Relaxed structures: SrPd2Bi2

One point defect at a time was put into SrPd2Bi2: Sr vacancy; Pd vacancy (9-fold site); Sr-on-Bi antisite (4-fold site). The perfect cell has 30 atoms. Its lattice was held, and the atoms relaxed.

SrPd2Bi2 (P-1), relaxed in r2SCAN:
{"group": "P-1", "cell": {"a": 4.804, "b": 4.925, "c": 10.799, "alpha": 88.32, "beta": 90.0, "gamma": 90.0}, "sites": [["Bi", "2i", 0.2472, 0.708, 0.8797], ["Bi", "2i", 0.2505, 0.2517, 0.5031], ["Pd", "2i", 0.2493, 0.7471, 0.6286], ["Pd", "2i", 0.2532, 0.1904, 0.0004], ["Sr", "2i", 0.2512, 0.7614, 0.2375]]}

A neutral Sr vacancy in SrPd2Bi2 (P-1), 30-atom cell, relaxed in r2SCAN:
29
Lattice="-4.9249 4.8042 -0.0038 -4.9249 -9.6084 -0.0038 4.5998 0 10.7976" pbc="T T T"
Pd -5.883 -5.986 0.01
Pd -4.02 1.194 0.04
Pd -0.941 -1.235 0.06
Bi -6.431 -3.562 1.249
Bi -1.544 -3.668 1.316
Bi -1.462 1.209 1.289
Sr -3.807 -1.186 2.585
Sr -3.84 3.577 2.595
Pd -6.294 -3.612 3.967
Pd -1.294 -3.532 4.034
Pd -1.461 1.129 4.021
Bi -3.857 -8.374 5.273
Bi -3.842 -3.621 5.301
Bi -6.286 -6.011 5.352
Bi -1.397 -6.007 5.351
Bi -1.395 -1.201 5.518
Bi -3.853 1.197 5.474
Pd -3.853 -6.009 6.787
Pd -3.929 -1.264 6.834
Pd 1.124 -1.123 6.769
Sr -1.396 -8.398 8.171
Sr -1.47 -3.638 8.23
Sr -1.394 1.226 8.225
Bi -3.78 -6.046 9.522
Bi 1.2 -1.159 9.497
Bi -3.768 -1.186 9.576
Pd -4.324 -3.634 10.737
Pd 0.58 -3.544 10.741
Pd -1.222 -1.202 10.764

A neutral Sr vacancy in SrPd2Bi2 (P-1), 30-atom cell, relaxed in PBEsol:
29
Lattice="-4.8949 4.7487 0.008 -4.8949 -9.4973 0.008 4.546 0 10.6931" pbc="T T T"
Pd -5.821 -5.911 0.018
Pd -0.914 -1.222 0.061
Pd -4.015 1.18 0.064
Bi -1.573 -3.633 1.298
Bi -6.422 -3.516 1.251
Bi -1.473 1.205 1.271
Sr -3.792 -1.166 2.57
Sr -3.835 3.53 2.584
Pd -6.275 -3.573 3.939
Pd -1.3 -3.485 3.986
Pd -1.475 1.116 3.976
Bi -3.85 -8.279 5.226
Bi -6.264 -5.943 5.33
Bi -1.4 -5.935 5.308
Bi -3.829 -3.582 5.252
Bi -3.843 1.184 5.438
Bi -1.399 -1.185 5.485
Pd -3.836 -5.942 6.747
Pd 1.107 -1.107 6.729
Pd -3.914 -1.253 6.793
Sr -1.396 -8.3 8.099
Sr -1.478 -3.599 8.16
Sr -1.396 1.213 8.161
Bi 1.195 -1.144 9.428
Bi -3.754 -5.982 9.457
Bi -3.744 -1.174 9.505
Pd 0.527 -3.506 10.647
Pd -4.345 -3.595 10.651
Pd -1.221 -1.185 10.665

A neutral Pd vacancy (9-fold site) in SrPd2Bi2 (P-1), 30-atom cell, relaxed in r2SCAN:
29
Lattice="-4.9249 4.8042 -0.0038 -4.9249 -9.6084 -0.0038 4.5998 0 10.7976" pbc="T T T"
Pd -3.913 -3.669 0.009
Pd -8.873 -3.587 0.005
Pd -0.927 -1.199 0.007
Pd -3.944 1.265 -0.004
Bi -6.356 -3.589 1.244
Bi -1.426 -3.623 1.257
Bi -1.447 1.192 1.309
Sr -3.835 -1.207 2.493
Sr -3.855 -6.008 2.569
Sr -3.8 3.602 2.558
Pd -6.325 -3.604 3.969
Pd -1.371 -3.61 3.972
Pd -1.373 1.197 4.03
Bi -3.862 -3.587 5.32
Bi -1.415 -6.007 5.416
Bi -1.396 -1.213 5.434
Bi -3.857 1.201 5.37
Bi 1.062 1.193 5.395
Bi -1.432 3.608 5.43
Pd -3.902 -5.977 6.753
Pd -3.892 -1.207 6.772
Pd 1.032 -1.214 6.871
Sr -1.461 -8.429 8.241
Sr -1.396 -3.614 8.236
Sr -1.462 1.242 8.273
Bi -3.77 -5.968 9.464
Bi -3.792 -1.235 9.48
Bi 1.077 -1.189 9.603
Pd -1.273 -6.018 10.786

A neutral Pd vacancy (9-fold site) in SrPd2Bi2 (P-1), 30-atom cell, relaxed in PBEsol:
29
Lattice="-4.8949 4.7487 0.008 -4.8949 -9.4973 0.008 4.546 0 10.6931" pbc="T T T"
Pd -3.914 -3.632 0.018
Pd -8.85 -3.55 0.03
Pd -0.91 -1.193 0.004
Pd -3.944 1.26 0.01
Bi -1.442 -3.612 1.231
Bi -6.341 -3.516 1.224
Bi -1.47 1.183 1.287
Sr -3.808 -1.194 2.494
Sr -3.792 3.566 2.543
Sr -3.864 -5.941 2.572
Pd -6.305 -3.568 3.928
Pd -1.383 -3.562 3.923
Pd -1.383 1.178 3.985
Bi -3.854 -3.543 5.279
Bi -3.849 1.19 5.325
Bi 1.043 1.173 5.342
Bi -1.416 -5.94 5.368
Bi -1.399 -1.2 5.406
Bi -1.435 3.566 5.393
Pd -3.881 -5.909 6.715
Pd -3.881 -1.19 6.743
Pd 1.022 -1.2 6.835
Sr -1.386 -3.596 8.147
Sr -1.466 -8.329 8.175
Sr -1.464 1.245 8.19
Bi -3.741 -5.894 9.403
Bi -3.724 -1.228 9.43
Bi 1.043 -1.175 9.546
Pd -1.253 -5.936 10.687

A neutral Sr-on-Bi antisite (4-fold site) in SrPd2Bi2 (P-1), 30-atom cell, relaxed in r2SCAN:
30
Lattice="-4.9249 4.8042 -0.0038 -4.9249 -9.6084 -0.0038 4.5998 0 10.7976" pbc="T T T"
Pd -5.881 -5.994 0.032
Pd -8.932 -3.594 0.029
Pd -0.928 -1.225 0.025
Bi -1.472 -3.662 1.253
Bi -6.429 -3.539 1.282
Bi -1.489 1.19 1.321
Sr -3.979 -5.977 2.51
Sr -3.698 -1.229 2.45
Sr -3.824 3.597 2.594
Pd -6.254 -3.794 3.929
Pd -1.401 -3.47 3.908
Pd -1.397 1.254 4.05
Bi -3.809 -8.36 5.34
Sr -1.375 -6.027 5.356
Bi -3.834 -3.619 5.386
Bi -1.398 -1.153 5.396
Bi -3.912 1.168 5.369
Bi -1.418 3.573 5.515
Pd 1.006 -1.185 6.731
Pd -3.768 -1.223 6.848
Pd -3.918 -6.007 6.877
Sr -1.41 1.182 8.214
Sr -1.408 -8.497 8.338
Sr -1.449 -3.491 8.303
Bi -3.753 -6.001 9.54
Bi -3.809 -1.182 9.512
Bi 1.189 -1.206 9.453
Pd -1.217 -1.202 10.742
Pd 0.588 -3.577 10.772
Pd 0.629 1.188 10.773

A neutral Sr-on-Bi antisite (4-fold site) in SrPd2Bi2 (P-1), 30-atom cell, relaxed in PBEsol:
30
Lattice="-4.8949 4.7487 0.008 -4.8949 -9.4973 0.008 4.546 0 10.6931" pbc="T T T"
Pd -5.816 -5.922 0.042
Pd -8.905 -3.551 0.048
Pd -0.9 -1.21 0.024
Bi -1.495 -3.619 1.232
Bi -6.423 -3.5 1.271
Bi -1.512 1.178 1.299
Sr -3.967 -5.909 2.514
Sr -3.698 -1.214 2.451
Sr -3.817 3.557 2.584
Pd -6.235 -3.748 3.904
Pd -1.41 -3.435 3.871
Pd -1.406 1.245 3.999
Bi -3.804 -8.27 5.294
Sr -1.379 -5.958 5.314
Bi -3.823 -3.578 5.344
Bi -3.897 1.163 5.324
Bi -1.402 -1.139 5.359
Bi -1.42 3.533 5.486
Pd 0.99 -1.171 6.694
Pd -3.89 -5.942 6.831
Pd -3.761 -1.203 6.8
Sr -1.412 1.165 8.143
Sr -1.444 -3.46 8.221
Sr -1.416 -8.388 8.258
Bi 1.188 -1.196 9.386
Bi -3.728 -5.929 9.479
Bi -3.772 -1.172 9.451
Pd -1.214 -1.189 10.647
Pd 0.537 -3.542 10.685
Pd 0.575 1.174 10.681
